Crystal record: LiVTe3O12 (P2)

The starting structure is Materials Project mp-764607.

VASP relaxed the atoms and the lattice in PBE+U, with PBE PAW potentials (Li_sv, O, V_pv, Te), a 520 eV cutoff, Gaussian smearing of 0.05 eV, U = 3.25 eV on V d and 5×3×5 k-points along the computed cell's own vectors. r2SCAN was run once at that geometry, with no U, from the same starting spins. The spins are collinear and spin–orbit coupling is left out, so no moment has an orbital part. An atom's moment is the part within a sphere round it, so the atoms' moments needn't add up to the cell's.

Computing times, on virtual CPUs of a shared Intel Xeon server
Method | k-points | Work | Runs | Total CPU time
PBE+U (VASP) | 5×3×5 | 1 cell of 17 atoms, relaxed | 2 | 18 min
r2SCAN (VASP) | 5×3×5 | 1 cell of 17 atoms, fixed geometry | 1 | 22 min
A total includes any relaxation, mostly from another method's geometry, and further runs for band edges, spin states, other properties or references, whose cells and meshes can differ.

The PBE+U formation energy is against the pure elements, each relaxed by the same method but with no U on V. It includes the fitted corrections of Wang et al. (2021) that the Materials Project uses: −0.687 eV for each O and −1.700 eV for each V. In a test on known compounds, such values lay typically 0.05 eV per atom from measured enthalpies, and over 0.18 in one case of ten. It doesn't show whether the crystal is stable against other compounds.

The crystal is monoclinic, P2 (No. 3), with a = 4.914 Å, b = 8.432 Å, c = 5.192 Å, β = 92.9°. These and the sites are of the conventional cell, and the computed one has 17 atoms.

Element | Site | Position | Spin moment in PBE+U (μB) | Spin moment in r2SCAN (μB)
Li | 1d | 1/2, 0.8063, 1/2 | 0.00 | 0.00
O | 2e | 0.2582, 0.7488, 0.1208 | 0.00 | 0.00
O | 2e | 0.2863, 0.4203, 0.1739 | 0.00 | 0.00
O | 2e | 0.1994, 0.0587, 0.1919 | 0.00 | 0.00
O | 2e | 0.2938, 0.5741, 0.6671 | 0.00 | 0.00
O | 2e | 0.2131, 0.9199, 0.6945 | 0.00 | 0.00
O | 2e | 0.2529, 0.2454, 0.6395 | 0.00 | 0.00
V | 1a | 0, 0.9023, 0 | 0.00 | 0.00
Te | 1c | 1/2, 0.5877, 0 | 0.00 | 0.00
Te | 1d | 1/2, 0.3977, 1/2 | 0.00 | 0.00
Te | 1b | 0, 0.0818, 1/2 | 0.00 | 0.00

Property | Method and value
Net spin moment of the 17-atom cell | PBE+U gives 0.00 μB, r2SCAN gives 0.01 μB
Formation energy | PBE+U gives −1.641 eV/atom
Volume | PBE+U gives 12.64 Å³ per atom

In PBE+U the state given has no atom with a moment of 0.1 μB or more, and a gap at the computed k-points. Its spins started with sizes of 3 μB on V. The crystal was relaxed from a start with parallel spins. No antiparallel start was tried, and one might keep its moments. The relaxation kept the symmetry of the atoms and their starting spins. Any distortions of under 0.02 Å were then averaged out.